Monoclinic Mg2Cd2Hg2Te3S3 from first principles

This crystal was built from MgCdHgS3 (Imm2; itself made from CdS by substitution) by replacing 50% of the S by Te in an ordered pattern.

How was it computed?
Structure relaxed by PBEsol in our DFT code. Also run on that structure: the hybrid HSE06 (our DFT code).

Computing times, on virtual CPUs of a shared AMD EPYC server
Method | k-points | One run
PBEsol (our DFT code) | 5×5×5 | 2.2 min on 1 CPU
r2SCAN (our DFT code) | 5×5×5 | 89 s on 2 CPUs
HSEsol (VASP) | 3×3×3 | not given
HSE06 (our DFT code) | 3×3×3 | 83 s on 2 CPUs
One run is the wall time to compute the 12-atom cell from scratch, at fixed geometry with those k-points, plus any analysis of its bands, orbitals and charges, which differs between methods.

Spin-orbit coupling is left out of the properties listed below, though the crystal holds Hg and Te. The formation energy's elemental references include the S8 molecule.

Where are the atoms?
{"space_group": "C2 (No. 5)", "abc_angstrom": [6.161, 18.089, 6.159], "angles": [90, 90.05, 90], "sites": [["Mg", "4c", 0.2547, 0.0835, 0.6919], ["Te", "2a", 0, 0.0116, 0], ["S", "2b", 0, 0.4997, 0.5], ["Te", "2a", 0, 0.6591, 0], ["S", "2b", 0, 0.1658, 0.5], ["S", "2a", 0, 0.3335, 0], ["Te", "2b", 0, 0.8309, 0.5], ["Cd", "4c", 0.2179, 0.2477, 0.2383], ["Hg", "4c", 0.2341, 0.4185, 0.7627]]}

What does the calculation predict?
Property | Method and value
Band gap (eV) | PBEsol gives 0.71, HSE06 gives 1.61
Formation energy (eV/atom) | PBEsol gives −0.578
Volume per atom (Å³) | PBEsol gives 28.60
Bulk modulus (GPa) | PBEsol gives 47

In PBEsol the gap is direct in this ordered cell; the valence edge is mainly Te p and S p. The machine-learned potential PET-MAD-S 1.6 disagrees on the formation energy, giving −0.740 eV/atom. r2SCAN in our DFT code disagrees on the formation energy, giving −0.729 eV/atom. Local-orbital LDA in the program CP2K has no result, as its relaxation didn't settle in 14 steps.

What is known of its stability?
At 0 K, PBEsol finds a vibration that is very soft or unstable. Its PBEsol energy of mixing from MgCdHgS3 and MgCdHgTe3 in the Imm2 structure is +20 meV/atom.